Relaxed structures: TaIr

The crystal structure of TaIr was changed from P4/mmm to P21/m or Pnma. The composition was held, and the atoms and the lattice relaxed within each structure's symmetry.

TaIr (P4/mmm), relaxed in rSCAN (VASP):
{"group": "P4/mmm", "cell": {"a": 2.869, "c": 3.859}, "sites": [["Ir", "1d", 0.5, 0.5, 0.5], ["Ta", "1a", 0, 0, 0]]}

TaIr (P4/mmm), relaxed in rev-vdW-DF2 (CP2K):
{"group": "P4/mmm", "cell": {"a": 2.868, "c": 3.856}, "sites": [["Ir", "1d", 0.5, 0.5, 0.5], ["Ta", "1a", 0, 0, 0]]}

TaIr (Cmcm), relaxed in rSCAN (VASP):
{"group": "Cmcm", "cell": {"a": 2.963, "b": 10.111, "c": 4.393}, "sites": [["Ir", "4c", 0, 0.4078, 0.75], ["Ta", "4c", 0, 0.1489, 0.75]]}

TaIr (Cmcm), relaxed in rev-vdW-DF2 (CP2K):
{"group": "Cmcm", "cell": {"a": 2.938, "b": 10.101, "c": 4.416}, "sites": [["Ir", "4c", 0, 0.4089, 0.75], ["Ta", "4c", 0, 0.1502, 0.75]]}

TaIr (Pnma), relaxed in rSCAN (VASP) (doubtful: it relaxed to a cell whose proportions differ from the given one's by over 8%):
{"group": "Pnma", "cell": {"a": 5.81, "b": 4.314, "c": 5.333}, "sites": [["Ir", "4c", 0.0449, 0.25, 0.3293], ["Ta", "4c", 0.167, 0.25, 0.8587]]}
